Relaxed structures: Sn4S5Te3

In Sn4S5Te3, every Sn atom was replaced by Ge or Hf. Each began in the structure of Sn4S5Te3, and the atoms and the lattice relaxed within its symmetry.

Sn4S5Te3 (Cm), relaxed in PBEsol (GPAW):
{"group": "Cm", "cell": {"a": 13.223, "b": 7.389, "c": 7.756, "beta": 124.32}, "sites": [["S", "2a", 0.1216, 0.5, 0.8496], ["S", "2a", 0.1261, 0.5, 0.3916], ["S", "2a", 0.1401, 0, 0.4033], ["S", "4b", 0.3727, 0.2438, 0.8657], ["Sn", "2a", 0.3777, 0, 0.6339], ["Sn", "2a", 0.3825, 0, 0.1137], ["Sn", "4b", 0.1308, 0.2481, 0.6293], ["Te", "2a", 0.1177, 0, 0.9038], ["Te", "4b", 0.3637, 0.292, 0.3569]]}

Ge4S5Te3 (Cm), held on the lattice of Sn4S5Te3, relaxed in PBEsol (GPAW):
{"group": "Cm", "cell": {"a": 13.216, "b": 7.394, "c": 7.749, "beta": 124.3}, "sites": [["Ge", "2a", 0.361, 0, 0.6267], ["Ge", "2a", 0.4025, 0, 0.0476], ["Ge", "4b", 0.0934, 0.2471, 0.6136], ["S", "2a", 0.0799, 0.5, 0.3729], ["S", "2a", 0.1383, 0, 0.4508], ["S", "2a", 0.1454, 0.5, 0.8304], ["S", "4b", 0.4032, 0.2333, 0.8651], ["Te", "2a", 0.1781, 0, 0.9626], ["Te", "4b", 0.3508, 0.3067, 0.3758]]}
